Computed properties of Fe6Co3Ni3Pt2 (Amm2)

This crystal was modelled from Fe3Co3Pt (Imm2; itself made from Co by substitution) by replacing 50% of the Co by Ni in an ordered pattern.

How was it computed?
The DFT code relaxed the cell in PBEsol, with the DFT code's soft PAW datasets, plane waves to 420 eV, Gaussian smearing of 0.1 eV. A copy was also relaxed with the machine-learned potential SevenNet-0 and r2SCAN.

Computing times, on virtual CPUs of a shared Intel Xeon server
Method | k-points | One run
PBEsol | 9×9×9 | 1.8 min on 16 CPUs
r2SCAN | 9×9×9 | 3.8 min on 8 CPUs
SevenNet-0 | n/a | under 1 s on 1 CPU
One run is the wall time to compute the 14-atom cell from scratch, at fixed geometry with those k-points, plus any analysis of its bands, orbitals and charges, which differs between methods.

The density of states is a broadened average over interpolated bands, and can be 20% or more from the value at the Fermi level itself. The spins were started parallel, and another order may lie lower.

Where are the atoms?
data_Fe6Co3Ni3Pt2
_symmetry_space_group_name_H-M 'Amm2'
_symmetry_Int_Tables_number 38
_cell_length_a 3.978
_cell_length_b 3.978
_cell_length_c 20.558
_cell_angle_alpha 90
_cell_angle_beta 90
_cell_angle_gamma 90
loop_
_atom_site_label
_atom_site_fract_x
_atom_site_fract_y
_atom_site_fract_z
Fe1 0.5 0 0.0631
Fe2 0 0 0.5635
Fe3 0 0 0.1332
Fe4 0.5 0 0.6335
Fe5 0.5 0 0.3641
Fe6 0 0 0.8641
Ni1 0 0 0.9981
Ni2 0.5 0 0.4981
Co1 0 0 0.2981
Ni3 0.5 0 0.799
Co2 0 0 0.4282
Co3 0.5 0 0.9278
Pt1 0.5 0 0.2146
Pt2 0 0 0.7145

What is known of its stability?
At 0 K, SevenNet-0 finds it unstable, with imaginary vibration at the zone centre (down to 64i cm⁻¹). Its PBEsol energy of mixing from Fe3Co3Pt and Fe3Ni3Pt in the I4mm structure is +28 meV/atom.

What does the calculation predict?
Property | PBEsol | SevenNet-0 | r2SCAN
Formation energy (eV/atom) | 0.013 | −0.019 | −0.117
Spin moment per atom (μB) | 1.72 | n/a | 1.88
Volume per atom (Å³) | 11.62 | 11.96 | 12.03
Density of states within 0.4 eV of E_F (states/eV per atom) | 1.08 | n/a | 0.70

It has no band gap in PBEsol, and the states at the Fermi level are mainly Fe d, Ni d and Co d.